Relaxed structures: SrMgAu2In2

In SrMgAu2In2, every Sr atom was replaced by Na, Ca or Ba. Each began in the structure of SrMgAu2In2, and the atoms and the lattice relaxed within its symmetry.

SrMgAu2In2 (P-3m1), relaxed in OFR2 (VASP):
{"group": "P-3m1", "cell": {"a": 4.686, "c": 7.464}, "sites": [["Au", "2d", "1/3", "2/3", 0.308], ["In", "2d", "1/3", "2/3", 0.7042], ["Mg", "1b", 0, 0, 0.5], ["Sr", "1a", 0, 0, 0]]}

SrMgAu2In2 (P-3m1), relaxed in HSEsol (our DFT code):
{"group": "P-3m1", "cell": {"a": 4.697, "c": 7.418}, "sites": [["Au", "2d", "1/3", "2/3", 0.306], ["In", "2d", "1/3", "2/3", 0.703], ["Mg", "1b", 0, 0, 0.5], ["Sr", "1a", 0, 0, 0]]}

SrMgAu2In2 (P-3m1), relaxed in HSE06 (our DFT code):
{"group": "P-3m1", "cell": {"a": 4.746, "c": 7.519}, "sites": [["Au", "2d", "1/3", "2/3", 0.3055], ["In", "2d", "1/3", "2/3", 0.7023], ["Mg", "1b", 0, 0, 0.5], ["Sr", "1a", 0, 0, 0]]}

SrMgAu2In2 (P-3m1), relaxed in LDA (SIESTA):
{"group": "P-3m1", "cell": {"a": 4.679, "c": 7.244}, "sites": [["Au", "2d", "1/3", "2/3", 0.3067], ["In", "2d", "1/3", "2/3", 0.7111], ["Mg", "1b", 0, 0, 0.5], ["Sr", "1a", 0, 0, 0]]}

NaMgAu2In2 (P-3m1), unstable to distortion according to a learned potential, relaxed in PBEsol (our DFT code):
{"group": "P-3m1", "cell": {"a": 4.739, "c": 6.31}, "sites": [["Au", "2d", "1/3", "2/3", 0.2772], ["In", "2d", "1/3", "2/3", 0.7568], ["Mg", "1b", 0, 0, 0.5], ["Na", "1a", 0, 0, 0]]}

NaMgAu2In2 (P-3m1), unstable to distortion according to a learned potential, relaxed in r2SCAN+SOC (our DFT code):
{"group": "P-3m1", "cell": {"a": 4.737, "c": 6.419}, "sites": [["Au", "2d", "1/3", "2/3", 0.2775], ["In", "2d", "1/3", "2/3", 0.7517], ["Mg", "1b", 0, 0, 0.5], ["Na", "1a", 0, 0, 0]]}

NaMgAu2In2 (P-3m1), unstable to distortion according to a learned potential, relaxed in OFR2 (VASP):
{"group": "P-3m1", "cell": {"a": 4.725, "c": 6.3}, "sites": [["Au", "2d", "1/3", "2/3", 0.275], ["In", "2d", "1/3", "2/3", 0.7557], ["Mg", "1b", 0, 0, 0.5], ["Na", "1a", 0, 0, 0]]}

NaMgAu2In2 (P-3m1), unstable to distortion according to a learned potential, relaxed in HSE06 (our DFT code):
{"group": "P-3m1", "cell": {"a": 4.788, "c": 6.349}, "sites": [["Au", "2d", "1/3", "2/3", 0.2734], ["In", "2d", "1/3", "2/3", 0.7535], ["Mg", "1b", 0, 0, 0.5], ["Na", "1a", 0, 0, 0]]}

CaMgAu2In2 (P-3m1), relaxed in PBEsol (our DFT code):
{"group": "P-3m1", "cell": {"a": 4.71, "c": 6.767}, "sites": [["Au", "2d", "1/3", "2/3", 0.279], ["Ca", "1a", 0, 0, 0], ["In", "2d", "1/3", "2/3", 0.7267], ["Mg", "1b", 0, 0, 0.5]]}

CaMgAu2In2 (P-3m1), relaxed in r2SCAN+SOC (our DFT code):
{"group": "P-3m1", "cell": {"a": 4.706, "c": 6.954}, "sites": [["Au", "2d", "1/3", "2/3", 0.2839], ["Ca", "1a", 0, 0, 0], ["In", "2d", "1/3", "2/3", 0.7198], ["Mg", "1b", 0, 0, 0.5]]}

CaMgAu2In2 (P-3m1), relaxed in OFR2 (VASP):
{"group": "P-3m1", "cell": {"a": 4.696, "c": 6.838}, "sites": [["Au", "2d", "1/3", "2/3", 0.2816], ["Ca", "1a", 0, 0, 0], ["In", "2d", "1/3", "2/3", 0.7227], ["Mg", "1b", 0, 0, 0.5]]}

CaMgAu2In2 (P-3m1), relaxed in HSE06 (our DFT code):
{"group": "P-3m1", "cell": {"a": 4.736, "c": 7.002}, "sites": [["Au", "2d", "1/3", "2/3", 0.2844], ["Ca", "1a", 0, 0, 0], ["In", "2d", "1/3", "2/3", 0.7202], ["Mg", "1b", 0, 0, 0.5]]}

BaMgAu2In2 (P-3m1), relaxed in PBEsol (our DFT code):
{"group": "P-3m1", "cell": {"a": 4.71, "c": 7.871}, "sites": [["Au", "2d", "1/3", "2/3", 0.3275], ["Ba", "1a", 0, 0, 0], ["In", "2d", "1/3", "2/3", 0.6999], ["Mg", "1b", 0, 0, 0.5]]}

BaMgAu2In2 (P-3m1), relaxed in r2SCAN+SOC (our DFT code):
{"group": "P-3m1", "cell": {"a": 4.728, "c": 7.991}, "sites": [["Au", "2d", "1/3", "2/3", 0.3253], ["Ba", "1a", 0, 0, 0], ["In", "2d", "1/3", "2/3", 0.693], ["Mg", "1b", 0, 0, 0.5]]}

BaMgAu2In2 (P-3m1), relaxed in HSEsol (our DFT code):
{"group": "P-3m1", "cell": {"a": 4.708, "c": 7.895}, "sites": [["Au", "2d", "1/3", "2/3", 0.3232], ["Ba", "1a", 0, 0, 0], ["In", "2d", "1/3", "2/3", 0.692], ["Mg", "1b", 0, 0, 0.5]]}

BaMgAu2In2 (P-3m1), relaxed in HSE06 (our DFT code):
{"group": "P-3m1", "cell": {"a": 4.758, "c": 8.001}, "sites": [["Au", "2d", "1/3", "2/3", 0.3234], ["Ba", "1a", 0, 0, 0], ["In", "2d", "1/3", "2/3", 0.6918], ["Mg", "1b", 0, 0, 0.5]]}

BaMgAu2In2 (P-3m1), relaxed in LDA (SIESTA):
{"group": "P-3m1", "cell": {"a": 4.674, "c": 7.741}, "sites": [["Au", "2d", "1/3", "2/3", 0.3339], ["Ba", "1a", 0, 0, 0], ["In", "2d", "1/3", "2/3", 0.7083], ["Mg", "1b", 0, 0, 0.5]]}

CaMgAu2In2 (P-3m1), held on the lattice of SrMgAu2In2, relaxed in r2SCAN (our DFT code):
{"group": "P-3m1", "cell": {"a": 4.714, "c": 7.571}, "sites": [["Au", "2d", "1/3", "2/3", 0.3017], ["Ca", "1a", 0, 0, 0], ["In", "2d", "1/3", "2/3", 0.7113], ["Mg", "1b", 0, 0, 0.5]]}

CaMgAu2In2 (P-3m1), held on the lattice of SrMgAu2In2, relaxed in PBEsol (our DFT code):
{"group": "P-3m1", "cell": {"a": 4.7, "c": 7.402}, "sites": [["Au", "2d", "1/3", "2/3", 0.2994], ["Ca", "1a", 0, 0, 0], ["In", "2d", "1/3", "2/3", 0.715], ["Mg", "1b", 0, 0, 0.5]]}

CaMgAu2In2 (P-3m1), held on the lattice of SrMgAu2In2, relaxed in r2SCAN+SOC (our DFT code):
{"group": "P-3m1", "cell": {"a": 4.705, "c": 7.544}, "sites": [["Au", "2d", "1/3", "2/3", 0.3009], ["Ca", "1a", 0, 0, 0], ["In", "2d", "1/3", "2/3", 0.7102], ["Mg", "1b", 0, 0, 0.5]]}

CaMgAu2In2 (P-3m1), held on the lattice of SrMgAu2In2, relaxed in OFR2 (VASP):
{"group": "P-3m1", "cell": {"a": 4.686, "c": 7.464}, "sites": [["Au", "2d", "1/3", "2/3", 0.3016], ["Ca", "1a", 0, 0, 0], ["In", "2d", "1/3", "2/3", 0.7135], ["Mg", "1b", 0, 0, 0.5]]}

CaMgAu2In2 (P-3m1), held on the lattice of SrMgAu2In2, relaxed in HSE06 (our DFT code):
{"group": "P-3m1", "cell": {"a": 4.746, "c": 7.519}, "sites": [["Au", "2d", "1/3", "2/3", 0.2994], ["Ca", "1a", 0, 0, 0], ["In", "2d", "1/3", "2/3", 0.709], ["Mg", "1b", 0, 0, 0.5]]}
